Relaxed structures from a DFT study of interstitial B in Ta3N5 (Cmcm)

They can include metastable forms and reference structures, such as a clean host or a free molecule. Learned potentials proposed many of the starting structures, and made any amorphous part.

A periodic cell (BN50Ta30, charge +3), relaxed in r2SCAN:
81
Lattice="0 -10.2616 0 0 0 10.2984 -9.6807 -5.1308 0" pbc="T T T"
Ta -0.001 -1.307 0.504
Ta -7.727 -11.65 0.611
Ta -3.883 -11.606 0.605
Ta -5.798 -6.473 0.598
Ta -1.949 -6.515 0.612
N -5.8 -12.221 0.746
N -3.884 -7.089 0.747
N -0.003 -7.1 0.746
N -7.788 -7.076 0.857
N -1.894 -1.945 0.858
N -9.676 -14.903 1.205
N -7.562 -9.789 1.224
N -3.868 -9.764 1.212
N -2.094 -4.659 1.228
N -5.81 -4.636 1.211
Ta -7.612 -8.261 2.497
Ta -2.071 -3.124 2.502
N -7.764 -12.672 2.551
Ta -0.006 -8.262 2.558
Ta -3.842 -8.241 2.567
N -5.761 -7.563 2.576
N -1.924 -7.543 2.562
Ta -5.852 -3.112 2.564
N -3.924 -2.434 2.562
N -9.679 -8.011 2.804
B 0 -4.154 3.595
N -9.672 -14.947 3.907
N -8.344 -9.798 3.935
N -3.851 -9.761 3.923
N -1.341 -4.664 3.941
N -5.825 -4.633 3.923
N -9.678 -12.317 4.388
N -5.822 -12.196 4.362
N -7.736 -7.154 4.376
N -3.859 -7.058 4.369
N -1.951 -2.024 4.369
Ta -3.873 -11.611 4.535
Ta -5.807 -6.485 4.531
Ta -7.762 -11.682 4.562
Ta -1.911 -6.555 4.555
Ta -0.001 -1.364 4.569
Ta -9.677 -14.013 5.764
Ta -3.871 -8.875 5.761
Ta -7.743 -8.825 5.849
Ta -5.803 -3.749 5.757
N -7.745 -13.373 5.89
N -5.796 -8.282 5.898
N -1.922 -8.242 5.887
Ta -1.942 -3.703 5.853
N -3.875 -3.147 5.894
N -9.678 -8.269 5.974
N -7.591 -10.715 6.327
N -2.084 -5.589 6.326
N -3.852 -10.725 6.367
N -5.822 -5.594 6.368
N 0 -0.486 6.371
N -9.669 -12.946 7.711
N -5.8 -12.937 7.716
Ta -3.879 -12.251 7.724
Ta -7.718 -12.233 7.719
N -7.729 -7.847 7.713
N -3.86 -7.802 7.712
Ta -9.667 -7.151 7.721
Ta -5.77 -7.121 7.718
Ta -1.928 -7.103 7.723
N -1.936 -2.716 7.713
N -7.812 -10.72 9.063
N -3.862 -10.728 9.067
N -5.815 -5.596 9.066
N -1.868 -5.589 9.065
N -0.002 -0.453 9.059
N -7.729 -13.384 9.526
N -9.674 -8.276 9.538
N -5.818 -8.266 9.531
N -1.942 -8.256 9.52
N -3.85 -3.136 9.539
Ta -9.678 -13.947 9.664
Ta -7.739 -8.898 9.68
Ta -3.884 -8.87 9.67
Ta -1.934 -3.766 9.684
Ta -5.792 -3.738 9.667

A periodic cell (BN50Ta30, charge +1), relaxed in r2SCAN:
81
Lattice="0 -10.2616 0 0 0 10.2984 -9.6807 -5.1308 0" pbc="T T T"
Ta -7.712 -11.666 0.634
Ta -3.866 -11.666 0.571
Ta -5.786 -6.498 0.571
Ta -1.942 -6.507 0.632
Ta -0.082 -1.329 0.587
N -5.804 -12.279 0.746
N -1.971 -1.998 0.714
N -9.668 -12.185 0.769
N -3.89 -7.114 0.819
N -7.78 -6.988 0.766
N -3.729 -9.834 1.184
N -0.034 -9.749 1.215
N -5.799 -4.668 1.226
N -1.966 -4.653 1.217
N -7.391 -9.74 1.313
N -7.734 -12.665 2.579
B -6.553 -9.5 2.575
Ta -3.853 -8.377 2.57
Ta -0.026 -8.224 2.568
N -5.834 -8.149 2.568
Ta -7.905 -7.851 2.562
N -1.918 -7.559 2.57
Ta -5.805 -3.144 2.579
Ta -2.017 -3.146 2.574
N -3.902 -2.424 2.573
N -0.187 -2.332 2.57
N -7.378 -9.742 3.843
N -0.028 -9.752 3.928
N -5.771 -4.667 3.926
N -1.958 -4.654 3.932
N -3.756 -9.838 3.959
N -3.891 -7.12 4.324
N -5.803 -12.278 4.407
N -9.673 -12.187 4.374
N -7.775 -6.989 4.364
N -1.97 -2.001 4.43
Ta -7.718 -11.675 4.508
Ta -1.945 -6.508 4.518
Ta -3.867 -11.668 4.582
Ta -5.789 -6.499 4.58
Ta -0.075 -1.333 4.553
Ta -7.71 -8.897 5.734
Ta -3.85 -8.911 5.763
Ta -0.004 -8.877 5.761
Ta -5.801 -3.759 5.777
Ta -1.911 -3.768 5.778
N -7.743 -13.37 5.891
N -9.65 -8.281 5.889
N -5.789 -8.293 5.918
N -1.931 -8.282 5.902
N -3.871 -3.2 5.947
N -7.811 -10.716 6.339
N -3.897 -10.754 6.395
N -5.821 -5.636 6.368
N -1.935 -5.623 6.369
N -0.014 -0.456 6.391
N -5.833 -12.972 7.721
N -9.669 -12.947 7.723
Ta -3.868 -12.302 7.724
Ta -7.757 -12.242 7.715
N -7.731 -7.864 7.728
N -3.857 -7.85 7.722
Ta -5.8 -7.188 7.729
Ta -9.66 -7.145 7.719
Ta -1.929 -7.141 7.722
N -1.913 -2.695 7.723
N -3.923 -10.755 9.049
N -0.015 -0.454 9.048
N -7.817 -10.715 9.111
N -5.802 -5.635 9.078
N -1.926 -5.623 9.073
N -5.793 -8.296 9.537
N -1.933 -8.28 9.546
N -3.874 -3.194 9.503
N -7.742 -13.37 9.551
N -9.659 -8.279 9.555
Ta -7.724 -8.889 9.703
Ta -3.854 -8.911 9.672
Ta -0.007 -8.871 9.675
Ta -5.808 -3.756 9.677
Ta -1.917 -3.769 9.665

A periodic cell (BN50Ta30, charge -1), relaxed in r2SCAN:
81
Lattice="0 -10.2616 0 0 0 10.2984 -9.6807 -5.1308 0" pbc="T T T"
Ta -7.804 -11.616 0.578
Ta -3.846 -11.62 0.58
Ta -1.96 -6.509 0.608
Ta -0.015 -1.376 0.607
N -0.036 -7.109 0.731
N -1.941 -1.992 0.726
N -5.828 -12.103 0.773
N -7.778 -7.112 0.778
N -3.889 -7.114 0.779
Ta -5.829 -6.556 0.771
N -7.934 -9.793 1.198
N -3.732 -9.798 1.197
N -0.027 -9.783 1.216
N -1.96 -4.654 1.216
N -5.82 -4.537 1.283
N -5.834 -8.095 2.54
Ta -5.843 -13.049 2.562
N -7.801 -12.645 2.564
Ta -7.809 -8.299 2.574
Ta -3.871 -8.299 2.58
Ta -0.044 -8.243 2.565
N -1.915 -7.547 2.557
B -5.805 -5.198 2.556
Ta -1.955 -3.116 2.573
N -3.855 -2.374 2.567
N -0.07 -2.4 2.566
N -5.831 -4.545 3.837
N -7.917 -9.802 3.944
N -3.744 -9.799 3.944
N -0.006 -9.783 3.922
N -1.992 -4.66 3.924
Ta -5.822 -6.558 4.296
N -5.828 -12.112 4.358
N -7.785 -7.137 4.381
N -3.878 -7.125 4.364
N -0.035 -7.117 4.396
N -1.94 -1.994 4.406
Ta 0.001 -1.374 4.527
Ta -7.809 -11.63 4.557
Ta -3.844 -11.627 4.562
Ta -1.969 -6.524 4.552
Ta -1.965 -3.775 5.749
Ta -7.768 -8.883 5.758
Ta -3.904 -8.886 5.761
Ta -0.024 -8.9 5.763
Ta -5.836 -3.812 5.794
N -7.755 -13.433 5.885
N -5.833 -8.298 5.858
N -1.959 -8.295 5.929
N -3.899 -3.164 5.894
N -0.028 -3.174 5.934
N -5.829 -5.654 6.289
N -7.75 -10.749 6.39
N -3.897 -10.743 6.392
N -1.954 -5.621 6.379
N -0.018 -0.488 6.373
N -5.828 -13.057 7.72
Ta -7.758 -12.288 7.71
Ta -3.88 -12.292 7.718
N -7.749 -7.845 7.725
N -3.913 -7.84 7.716
N -0.006 -7.821 7.724
Ta -1.95 -7.168 7.727
Ta -5.816 -7.123 7.696
N -1.967 -2.685 7.721
Ta -0.01 -2.031 7.716
N -7.726 -10.739 9.045
N -3.931 -10.74 9.045
N -5.83 -5.642 9.127
N -1.972 -5.62 9.062
N -0.002 -0.483 9.061
N -1.961 -8.299 9.518
N -3.899 -3.162 9.548
N -0.024 -3.161 9.511
N -7.76 -13.424 9.557
N -5.833 -8.278 9.587
Ta -5.842 -3.793 9.62
Ta -7.766 -8.88 9.675
Ta -3.907 -8.886 9.683
Ta -0.022 -8.897 9.674
Ta -1.967 -3.767 9.674

A periodic cell (BN50Ta30, charge -1, atomic moments summing to 1.5 μB), relaxed in r2SCAN:
81
Lattice="0 -10.2616 0 0 0 10.2984 -9.6807 -5.1308 0" pbc="T T T"
Ta -3.863 -11.636 0.618
Ta -5.738 -6.481 0.582
Ta -1.9 -6.492 0.624
Ta -0.022 -1.354 0.58
N -3.839 -7.111 0.725
N -1.928 -1.974 0.732
N -9.678 -12.243 0.767
N -5.78 -12.243 0.774
Ta -7.72 -11.689 0.804
N -7.722 -6.97 0.776
N -3.87 -9.773 1.222
N -0.132 -9.787 1.197
N -5.643 -4.654 1.199
N -1.912 -4.635 1.225
N -7.724 -9.663 1.301
N -7.732 -13.181 2.583
B -7.71 -10.315 2.58
Ta -0.019 -8.304 2.565
Ta -3.848 -8.229 2.57
Ta -7.736 -7.909 2.569
N -5.752 -7.488 2.572
N -1.962 -7.517 2.573
Ta -5.772 -3.167 2.568
Ta -1.942 -3.086 2.571
N -3.814 -2.396 2.573
N -0.012 -2.36 2.571
N -3.879 -9.771 3.922
N -0.135 -9.788 3.947
N -7.731 -9.668 3.854
N -1.908 -4.634 3.922
N -5.647 -4.653 3.952
N -9.676 -12.243 4.373
N -5.784 -12.232 4.364
Ta -7.718 -11.688 4.374
N -3.838 -7.111 4.418
N -7.722 -6.976 4.368
N -1.927 -1.975 4.41
Ta -3.861 -11.634 4.529
Ta -1.9 -6.486 4.519
Ta -5.74 -6.483 4.562
Ta -0.022 -1.354 4.564
Ta -9.668 -14.002 5.763
Ta -7.732 -8.915 5.814
Ta -3.859 -8.894 5.756
Ta -1.921 -3.751 5.767
Ta -5.795 -3.739 5.769
N -7.733 -13.408 5.864
N -9.647 -8.288 5.897
N -5.794 -8.284 5.9
N -1.923 -8.286 5.933
N -3.857 -3.152 5.927
N -7.727 -10.763 6.31
N -3.844 -10.74 6.376
N -9.632 -5.601 6.393
N -5.81 -5.597 6.392
N -1.911 -5.603 6.37
N -9.649 -12.96 7.722
N -5.81 -12.95 7.722
Ta -3.841 -12.277 7.722
Ta -7.715 -12.243 7.728
N -7.72 -7.906 7.728
N -3.863 -7.803 7.725
Ta -9.658 -7.142 7.72
Ta -5.771 -7.144 7.722
Ta -1.908 -7.143 7.721
N -1.901 -2.671 7.723
N -9.636 -5.6 9.049
N -5.814 -5.598 9.05
N -7.727 -10.763 9.141
N -3.857 -10.74 9.067
N -1.905 -5.603 9.068
N -5.797 -8.285 9.548
N -1.923 -8.282 9.512
N -3.854 -3.158 9.513
N -7.731 -13.409 9.579
Ta -7.735 -8.917 9.629
N -9.648 -8.288 9.553
Ta -9.664 -13.999 9.672
Ta -3.859 -8.892 9.679
Ta -1.925 -3.756 9.679
Ta -5.798 -3.737 9.674

A periodic cell (BN50Ta30, atomic moments summing to 0.7 μB), relaxed in r2SCAN:
81
Lattice="0 -10.2616 0 0 0 10.2984 -9.6807 -5.1308 0" pbc="T T T"
Ta -7.804 -11.631 0.577
Ta -3.845 -11.633 0.578
Ta -1.963 -6.505 0.62
Ta -0.011 -1.371 0.619
N -0.04 -7.112 0.732
Ta -5.827 -6.564 0.733
N -1.938 -1.989 0.73
N -5.828 -12.125 0.763
N -7.768 -7.112 0.794
N -3.898 -7.111 0.797
N -7.919 -9.802 1.19
N -3.752 -9.803 1.189
N -0.019 -9.779 1.218
N -1.965 -4.651 1.218
N -5.827 -4.547 1.292
Ta -5.84 -13.064 2.562
N -7.798 -12.635 2.565
Ta -7.804 -8.335 2.568
Ta -3.881 -8.337 2.569
Ta -0.05 -8.238 2.565
N -5.836 -8.065 2.567
N -1.93 -7.554 2.563
B -5.812 -5.198 2.564
Ta -1.951 -3.109 2.571
N -3.858 -2.37 2.568
N -0.056 -2.409 2.567
N -5.831 -4.552 3.841
N -7.913 -9.806 3.948
N -3.75 -9.803 3.948
N -0.012 -9.779 3.918
N -1.976 -4.654 3.92
N -3.892 -7.113 4.34
N -5.827 -12.129 4.369
N -7.774 -7.124 4.351
N -0.038 -7.117 4.396
Ta -5.824 -6.565 4.377
N -1.938 -1.992 4.403
Ta -1.966 -6.512 4.529
Ta -0.004 -1.368 4.518
Ta -7.807 -11.636 4.557
Ta -3.846 -11.633 4.56
Ta -7.771 -8.89 5.762
Ta -3.897 -8.892 5.765
Ta -0.029 -8.899 5.761
Ta -5.834 -3.785 5.81
Ta -1.956 -3.772 5.755
N -7.758 -13.428 5.886
N -5.831 -8.283 5.857
N -1.963 -8.292 5.919
N -3.896 -3.164 5.893
N -0.019 -3.166 5.925
N -5.832 -5.64 6.298
N -7.742 -10.746 6.389
N -3.909 -10.744 6.391
N -1.961 -5.62 6.37
N -0.013 -0.486 6.368
N -5.828 -13.055 7.72
Ta -7.768 -12.286 7.712
Ta -3.871 -12.288 7.718
N -7.747 -7.84 7.721
N -3.914 -7.837 7.714
N -0.013 -7.82 7.721
Ta -1.952 -7.156 7.721
Ta -5.819 -7.127 7.707
N -1.961 -2.684 7.72
Ta -0.009 -2.021 7.717
N -7.732 -10.743 9.043
N -3.922 -10.742 9.044
N -5.829 -5.635 9.127
N -1.966 -5.62 9.066
N -0.008 -0.484 9.066
N -1.967 -8.294 9.52
N -3.896 -3.164 9.546
N -0.017 -3.161 9.516
N -7.761 -13.426 9.552
N -5.832 -8.274 9.579
Ta -5.838 -3.777 9.612
Ta -7.77 -8.889 9.667
Ta -3.901 -8.89 9.672
Ta -0.031 -8.896 9.67
Ta -1.957 -3.77 9.672

A periodic cell (BN50Ta30, charge +2, atomic moments summing to 0.7 μB), relaxed in r2SCAN:
81
Lattice="0 -10.2616 0 0 0 10.2984 -9.6807 -5.1308 0" pbc="T T T"
Ta -5.78 -6.498 0.545
Ta -7.714 -11.685 0.629
Ta -3.867 -11.657 0.581
Ta -1.942 -6.5 0.631
Ta -0.085 -1.32 0.567
N -5.801 -12.29 0.746
N -1.968 -1.992 0.714
N -9.667 -12.191 0.769
N -3.892 -7.106 0.818
N -7.773 -6.997 0.804
N -3.751 -9.822 1.194
N -0.043 -9.749 1.211
N -5.803 -4.679 1.221
N -1.96 -4.647 1.216
N -7.394 -9.758 1.326
N -7.728 -12.668 2.576
B -6.546 -9.517 2.574
Ta -3.836 -8.358 2.57
N -5.839 -8.156 2.568
Ta -0.027 -8.228 2.57
Ta -7.956 -7.899 2.564
N -1.915 -7.556 2.572
Ta -5.801 -3.156 2.575
Ta -2.022 -3.143 2.573
N -3.898 -2.428 2.572
N -0.174 -2.345 2.572
N -7.382 -9.761 3.827
N -0.034 -9.75 3.934
N -5.79 -4.679 3.927
N -1.951 -4.648 3.932
N -3.76 -9.823 3.952
N -3.894 -7.11 4.328
N -7.771 -6.999 4.331
N -5.799 -12.29 4.401
N -9.671 -12.192 4.376
N -1.968 -1.994 4.43
Ta -7.72 -11.691 4.516
Ta -1.946 -6.501 4.518
Ta -3.87 -11.657 4.569
Ta -5.785 -6.498 4.603
Ta -0.083 -1.322 4.576
Ta -7.712 -8.9 5.744
Ta -3.853 -8.91 5.768
Ta -0.01 -8.867 5.769
Ta -1.916 -3.767 5.779
Ta -5.8 -3.746 5.778
N -7.744 -13.368 5.892
N -9.645 -8.277 5.883
N -5.795 -8.29 5.915
N -1.936 -8.277 5.903
N -3.869 -3.188 5.941
N -7.805 -10.717 6.334
N -3.906 -10.752 6.389
N -5.809 -5.63 6.374
N -1.936 -5.618 6.368
N -0.002 -0.456 6.395
N -5.829 -12.97 7.721
N -9.672 -12.944 7.722
Ta -3.863 -12.294 7.723
Ta -7.755 -12.244 7.72
N -7.727 -7.885 7.726
N -3.859 -7.85 7.724
Ta -5.788 -7.188 7.726
Ta -9.658 -7.149 7.722
Ta -1.931 -7.134 7.723
N -1.908 -2.69 7.723
N -0.001 -0.454 9.048
N -3.915 -10.753 9.054
N -7.802 -10.717 9.111
N -5.799 -5.629 9.072
N -1.928 -5.618 9.075
N -5.796 -8.291 9.536
N -1.937 -8.276 9.545
N -3.871 -3.186 9.507
N -7.744 -13.368 9.55
N -9.65 -8.279 9.563
Ta -7.72 -8.895 9.691
Ta -3.856 -8.911 9.672
Ta -0.012 -8.861 9.673
Ta -1.921 -3.767 9.663
Ta -5.805 -3.745 9.67

A periodic cell (BN50Ta30, charge +3), relaxed in r2SCAN:
81
Lattice="0 -10.2616 0 0 0 10.2984 -9.6807 -5.1308 0" pbc="T T T"
Ta -7.745 -11.625 0.611
Ta -3.867 -11.625 0.609
Ta -9.678 -6.486 0.64
Ta -5.808 -6.533 0.639
Ta -1.933 -6.484 0.636
N -5.809 -12.242 0.759
N -7.748 -7.118 0.774
N -3.869 -7.118 0.777
N 0 -7.085 0.78
N -1.938 -1.956 0.773
N -9.673 -14.891 1.238
N -7.717 -9.782 1.217
N -3.906 -9.783 1.218
N -5.807 -4.675 1.228
N -1.948 -4.63 1.237
Ta -5.815 -3.125 2.538
N -7.747 -12.666 2.588
Ta -7.763 -8.292 2.564
Ta -3.868 -8.294 2.559
Ta -0.032 -8.239 2.577
N -5.811 -7.619 2.594
N -1.947 -7.552 2.604
N -9.674 -7.545 2.6
Ta -1.919 -3.11 2.574
N -3.871 -2.399 2.588
N -9.631 -14.899 3.936
N -5.793 -4.679 3.894
N -1.967 -4.636 3.932
N -7.929 -9.804 3.955
N -3.68 -9.802 3.957
N -5.807 -12.325 4.345
N -9.678 -12.217 4.419
Ta -7.723 -11.689 4.449
N -1.939 -1.96 4.421
Ta -3.879 -11.682 4.451
N -7.73 -7.169 4.472
N -3.888 -7.168 4.474
Ta -5.803 -6.463 4.478
Ta -1.912 -6.47 4.528
Ta -0.014 -1.339 4.534
Ta -7.881 -8.808 5.716
Ta -3.741 -8.803 5.718
Ta -9.631 -14.013 5.792
Ta -5.806 -3.763 5.792
Ta -1.985 -3.753 5.788
N -7.719 -13.348 5.902
N -3.89 -3.085 5.907
N -5.808 -8.609 6.026
N -1.876 -8.314 5.951
N -0.057 -3.183 5.96
B -5.809 -10.089 6.318
N -5.82 -5.687 6.329
N -7.148 -10.705 6.356
N -4.477 -10.712 6.35
N -9.662 -5.609 6.375
N -1.968 -5.611 6.371
N -5.808 -13.073 7.73
N -9.643 -12.902 7.731
N -7.757 -7.809 7.715
N -3.856 -7.804 7.71
N -1.969 -2.652 7.737
Ta -7.706 -12.286 7.778
Ta -3.9 -12.288 7.781
Ta -5.801 -7.128 7.774
Ta -1.91 -7.109 7.762
Ta -0.009 -1.982 7.766
N -3.828 -10.733 9.049
N -7.783 -10.734 9.052
N -5.809 -5.637 9.086
N -1.924 -5.593 9.094
N -0.006 -0.462 9.093
N -7.733 -13.409 9.536
N -5.806 -8.31 9.533
N -1.926 -8.273 9.544
N -3.885 -3.149 9.534
N -0.008 -3.141 9.546
Ta -7.761 -8.87 9.668
Ta -3.859 -8.872 9.67
Ta -0.004 -8.876 9.697
Ta -5.813 -3.785 9.695
Ta -1.937 -3.741 9.691

A periodic cell (BN100Ta60, charge +3), relaxed in r2SCAN:
161
Lattice="5.8084 -5.1308 10.2984 5.8084 -5.1308 -10.2984 13.553 5.1308 0" pbc="T T T"
Ta 15.494 -1.389 -9.686
N 13.555 -1.988 -9.545
N 5.816 -4.655 -9.089
Ta 13.553 -3.119 -7.751
Ta 9.688 -3.123 -7.734
N 11.618 -2.437 -7.73
N 15.486 -2.444 -7.73
N 9.693 -4.665 -6.388
N 13.548 -4.686 -6.404
N 5.789 -4.649 -6.375
N 15.472 0.453 -6.381
N 9.686 -2.001 -5.909
N 13.548 -2.047 -5.894
N 17.41 -1.994 -5.909
N 21.282 -1.972 -5.906
Ta 9.639 -6.492 -5.783
Ta 7.753 -1.386 -5.764
Ta 11.622 -1.393 -5.761
Ta 15.477 -1.389 -5.766
Ta 19.337 -1.37 -5.768
Ta 5.802 -3.76 -4.53
Ta 9.677 -3.774 -4.526
Ta 13.545 -3.796 -4.506
Ta 17.404 -3.777 -4.524
Ta 15.491 1.358 -4.537
N 7.736 -3.178 -4.383
N 11.615 -3.19 -4.384
N 15.474 -3.194 -4.381
N 19.332 -3.156 -4.388
N 3.865 -3.091 -4.408
N 13.544 -5.715 -3.979
N 9.655 -5.637 -3.94
N 7.774 -0.506 -3.919
N 11.648 -0.5 -3.92
N 15.48 -0.496 -3.924
N 19.33 -0.48 -3.926
N 11.594 -7.82 -2.597
Ta 9.653 -7.141 -2.554
N 13.546 -2.754 -2.58
N 5.787 -2.675 -2.577
N 9.681 -2.725 -2.572
N 17.408 -2.719 -2.571
N 21.27 -2.705 -2.568
Ta 7.746 -2.032 -2.573
Ta 11.618 -2.037 -2.572
Ta 15.483 -2.035 -2.573
Ta 19.343 -2.018 -2.577
N 15.49 2.333 -2.566
N 11.647 2.454 -2.577
Ta 13.552 -7.146 -2.521
Ta 3.839 -2.045 -2.522
Ta 13.588 3.087 -2.522
N 3.914 -0.493 -1.252
N 9.675 -5.617 -1.223
N 13.549 -5.634 -1.225
N 17.436 -5.62 -1.219
N 21.297 -5.627 -1.23
N 7.747 -0.504 -1.218
N 11.621 -0.502 -1.223
N 15.479 -0.51 -1.218
N 19.346 -0.486 -1.226
N 9.665 -8.299 -0.764
N 13.55 -8.327 -0.775
N 3.866 -3.166 -0.77
N 7.739 -3.177 -0.764
N 11.613 -3.172 -0.754
N 15.477 -3.177 -0.752
N 19.346 -3.162 -0.758
N 9.694 1.95 -0.763
N 13.563 1.965 -0.769
Ta 11.599 -8.896 -0.633
Ta 5.816 -3.769 -0.622
Ta 9.679 -3.763 -0.621
Ta 13.547 -3.773 -0.602
Ta 17.412 -3.769 -0.613
Ta 21.278 -3.778 -0.632
Ta 11.615 1.347 -0.616
Ta 15.489 1.332 -0.608
Ta 7.755 1.352 -0.626
Ta 9.67 -6.52 0.601
Ta 13.547 -6.52 0.63
Ta 17.425 -6.51 0.624
Ta 3.872 -1.375 0.628
Ta 7.742 -1.383 0.616
Ta 11.614 -1.383 0.622
Ta 15.481 -1.391 0.628
Ta 19.352 -1.392 0.596
Ta 13.552 3.752 0.628
N 11.609 -7.122 0.749
N 15.487 -7.12 0.747
N 5.806 -1.991 0.772
N 9.675 -1.996 0.776
N 13.544 -1.999 0.772
N 17.418 -1.986 0.772
N 21.288 -1.987 0.761
N 11.621 3.148 0.756
N 15.492 3.151 0.76
N 5.818 -4.668 1.223
N 9.655 -4.673 1.23
N 13.536 -4.675 1.232
N 17.411 -4.662 1.232
N 21.29 -4.669 1.213
N 3.871 0.475 1.208
N 7.747 0.465 1.224
N 11.622 0.472 1.222
N 15.487 0.464 1.234
Ta 11.636 -8.268 2.566
N 9.684 -7.562 2.579
N 13.554 -7.575 2.57
Ta 5.786 -3.171 2.552
Ta 9.688 -3.175 2.556
Ta 21.289 -3.151 2.551
Ta 13.541 -3.138 2.585
Ta 17.395 -3.144 2.577
N 7.738 -2.497 2.595
N 15.48 -2.456 2.586
N 3.875 -2.425 2.582
N 11.603 -2.439 2.593
N 19.352 -2.432 2.583
Ta 11.608 2.011 2.567
Ta 15.478 2.01 2.574
N 13.55 2.703 2.57
N 5.61 -4.684 3.947
N 13.583 -4.666 3.931
N 17.447 -4.667 3.935
N 11.593 0.465 3.914
N 15.46 0.477 3.925
N 9.87 -4.684 3.953
N 21.297 -2.024 4.32
N 11.619 -7.105 4.394
Ta 9.668 -6.57 4.444
N 13.554 -1.985 4.398
N 17.426 -1.979 4.402
Ta 19.371 -1.44 4.443
N 5.814 -2.049 4.467
N 9.663 -2.048 4.472
Ta 11.646 -1.363 4.519
Ta 15.491 -1.373 4.53
Ta 7.739 -1.348 4.463
Ta 5.673 -3.688 5.703
Ta 9.811 -3.686 5.708
Ta 13.614 -3.789 5.777
Ta 17.447 -3.776 5.774
Ta 15.426 1.348 5.77
N 3.808 -3.206 5.938
N 11.676 -3.212 5.939
N 15.521 -3.175 5.917
N 19.374 -3.094 5.891
N 7.74 -3.496 6.023
N 6.405 -5.591 6.349
B 7.742 -4.974 6.312
N 9.077 -5.591 6.351
N 11.633 -0.508 6.361
N 15.463 -0.498 6.373
N 9.696 -2.686 7.701
N 13.573 -2.716 7.732
Ta 15.503 -2.026 7.731
Ta 11.644 -2.011 7.753
N 19.32 -0.491 9.046
N 11.626 -3.173 9.537
Ta 9.697 -3.765 9.668

A periodic cell (BN50Ta30, charge +3), relaxed in r2SCAN:
81
Lattice="0 -10.2616 0 0 0 10.2984 -9.6807 -5.1308 0" pbc="T T T"
Ta -5.807 -6.483 0.647
Ta -7.751 -11.639 0.669
Ta -3.889 -11.618 0.658
Ta -1.945 -6.51 0.667
Ta -0.005 -1.349 0.657
N -5.815 -12.229 0.791
N -7.757 -7.092 0.817
N -3.888 -7.096 0.792
N -0.011 -7.099 0.784
N -1.941 -1.961 0.822
N -0.012 -9.764 1.236
N -7.687 -9.773 1.294
N -3.889 -9.771 1.254
N -5.812 -4.642 1.254
N -2.009 -4.644 1.295
N -7.764 -12.671 2.602
Ta -7.759 -8.216 2.563
Ta -3.887 -8.235 2.595
Ta -0.014 -8.242 2.6
N -5.829 -7.59 2.614
N -1.94 -7.542 2.607
Ta -5.832 -3.103 2.596
Ta -1.95 -3.083 2.563
N -3.876 -2.45 2.605
N -0.01 -2.363 2.596
N -9.673 -14.916 3.934
N -8.356 -9.777 4.035
N -3.848 -9.76 3.959
N -5.848 -4.631 3.959
N -1.341 -4.649 4.044
N -5.829 -12.184 4.378
N -7.75 -7.161 4.448
N -0.008 -7.187 4.447
N -3.874 -7.049 4.384
N -1.958 -2.039 4.439
Ta -3.875 -11.614 4.545
Ta -5.821 -6.487 4.537
B -0.008 -4.257 4.55
Ta -0.006 -1.343 4.5
Ta -7.76 -11.684 4.597
Ta -1.933 -6.557 4.588
Ta -3.848 -8.902 5.798
Ta -0.015 -8.892 5.813
Ta -5.859 -3.769 5.798
N -0.007 -3.368 5.752
N -7.77 -13.37 5.919
Ta -7.628 -8.849 5.936
N -5.761 -8.28 5.925
N -1.93 -8.241 5.914
Ta -2.082 -3.72 5.936
N -3.941 -3.146 5.927
N -7.549 -10.739 6.389
N -3.839 -10.739 6.401
N -5.858 -5.606 6.398
N -2.16 -5.61 6.385
N -0.029 -0.539 6.363
N -7.775 -7.832 7.708
N -0.008 -7.814 7.741
N -1.921 -2.704 7.706
N -5.822 -12.939 7.757
Ta -7.739 -12.234 7.781
Ta -3.919 -12.237 7.784
N -3.873 -7.808 7.756
Ta -5.765 -7.106 7.774
Ta -1.946 -7.099 7.779
Ta -0.005 -1.937 7.793
N -7.812 -10.724 9.122
N -3.892 -10.731 9.109
N -5.807 -5.6 9.107
N -1.886 -5.592 9.122
N -0.005 -0.471 9.088
N -7.748 -13.4 9.571
N -5.835 -8.279 9.551
N -1.952 -8.269 9.569
N -3.862 -3.147 9.557
N -0.009 -3.143 9.581
Ta -7.761 -8.889 9.744
Ta -3.894 -8.874 9.717
Ta -0.012 -8.851 9.709
Ta -1.939 -3.758 9.746
Ta -5.811 -3.743 9.718
